Orthorhombic BeZn3S2TeSe from first principles

This crystal was modelled from MgZn3S2Se2 (Amm2; itself made from ZnS by substitution) by replacing Mg by Be, then replacing 50% of the Se by Te in an ordered pattern.

Method
Our DFT code relaxed the cell in r2SCAN, with our DFT code's soft PAW datasets, plane waves to 500 eV, Gaussian smearing of 0.02 eV. That geometry also served for the hybrid HSE06 (VASP). A copy was also relaxed with PBEsol (our DFT code).

Computing times, on virtual CPUs of a shared AMD EPYC server
Method | k-points | One run
r2SCAN (our DFT code) | 7×4×4 | 52 s on 1 CPU
PBEsol (our DFT code) | 7×4×4 | 29 s on 1 CPU
rSCAN (VASP) | 7×4×4 | not given
HSE06 (VASP) | 4×2×2 | not given
RS-DDH (VASP) | 4×2×2 | not given
One run is the wall time to compute the 8-atom cell from scratch, at fixed geometry with those k-points, plus any analysis of its bands, orbitals and charges, which differs between methods. One run of RS-DDH (VASP) leaves out the run for its permittivity.

Spin-orbit coupling is left out of the properties listed below, though the crystal holds Te. The formation energy's elemental references include the S8 molecule.

Structure
The crystal is orthorhombic (Amm2). Its primitive cell in fractional coordinates:
a, b, c = 3.921, 6.751, 6.751 Å; α, β, γ = 70.32°, 90°, 90°
Be 0 0.5163 0.5163
S 0 0.3843 0.8536
S 0 0.8536 0.3843
Zn 0 0.0069 0.0069
Zn 0.5 0.9787 0.4977
Zn 0.5 0.4977 0.9787
Te 0.5 0.3849 0.3849
Se 0.5 0.8776 0.8776

Properties
Band gap (eV): r2SCAN gives 1.95, HSE06 gives 2.48, PBEsol gives 1.41
Formation energy (eV/atom): r2SCAN gives −0.825, PBEsol gives −0.670
Volume per atom (Å³): r2SCAN gives 21.03, PBEsol gives 20.61
Mean static permittivity: r2SCAN gives 9.1, PBEsol gives 9.7
Bulk modulus (GPa): PBEsol gives 69

In r2SCAN the gap is direct; the valence edge is mainly Te p and Se p.

Stability
At 0 K, r2SCAN finds no imaginary vibration at the zone centre. Its r2SCAN energy of mixing from BeZn3S2Se2 and BeZn3S2Te2 in the Amm2 structure is −11 meV/atom.